Computed properties of Ca2ScAuO6 (Fm-3m)

This crystal was modelled from Ba2ScAuO6 (Fm-3m) by replacing Ba by Ca.

r2SCAN: meta-GGA DFT (our DFT code), gave the structure
HSE06: hybrid DFT (our DFT code), relaxed for itself
PBEsol: plane-wave DFT (our DFT code), relaxed for itself

Computing times, on virtual CPUs of a shared Intel Xeon server
Method | k-points | One run
r2SCAN (our DFT code) | 6×6×6 | 49 s on 1 CPU
PBEsol (our DFT code) | 6×6×6 | 29 s on 1 CPU
r2SCAN+D3(BJ) (our DFT code) | 6×6×6 | 51 s on 1 CPU
HSE06 (our DFT code) | 3×3×3 | 36 s on 1 CPU
Hartree-Fock (VASP) | 3×3×3 | not given
RPA@r2SCAN (VASP) | n/a | not given
One run is the wall time to compute the 10-atom cell from scratch, at fixed geometry with those k-points, plus any analysis of its bands, orbitals and charges, which differs between methods. Semilocal runs correct the energies, forces and stresses of HSE06 (our DFT code) and Hartree-Fock (VASP) for a coarse k-mesh, and a single run's time leaves them out. The RPA's time for a cell covers about twenty starts of its program, on the primitive cell and several k-meshes, which count as one run.

A machine-learned potential finds that this structure, once disturbed, distorts and gains at least 146 meV per atom. The HSE06 k-mesh is coarse, which can put its gap about 0.05 eV off.

{"space_group": "Fm-3m (No. 225)", "abc_angstrom": [7.929, 7.929, 7.929], "angles": [90, 90, 90], "sites": [["O", "24e", 0, 0, 0.2454], ["Sc", "4b", 0, 0, 0.5], ["Ca", "8c", 0.25, 0.25, 0.25], ["Au", "4a", 0, 0, 0]]}

Sc has 6 O at 2.02 Å; Au has 6 O at 1.95 Å.

At 0 K, r2SCAN finds it unstable, with imaginary vibration at the zone centre (down to 230i cm⁻¹). The RPA's numerical error is about 5 meV per atom in a crystal with a clear gap and 15 in one without, or at times three times that, so it doesn't resolve smaller differences. In RPA@r2SCAN (VASP), at the r2SCAN geometry, this crystal's formation energy from the elements is −2.148 eV/atom.

Band gap (eV): r2SCAN gives 2.17, HSE06 gives 3.56, PBEsol gives 1.80
Formation energy (eV/atom): r2SCAN gives −2.197, HSE06 gives −1.984, PBEsol gives −2.071
Volume per atom (Å³): r2SCAN gives 12.46, HSE06 gives 12.36, PBEsol gives 12.33
Mean electronic permittivity: r2SCAN gives 5.25, PBEsol gives 5.72
Highest TO phonon at Γ (cm⁻¹): r2SCAN gives 843, HSE06 gives 859, PBEsol gives 834

In r2SCAN the gap is direct; the valence edge is mainly O p and Au d; the conduction edge is mainly Au d, O p and Sc d. Hartree-Fock typically makes a semiconductor's gap 5.9 eV too wide. Hartree-Fock in the program VASP disagrees on the band gap, giving 12.28 eV.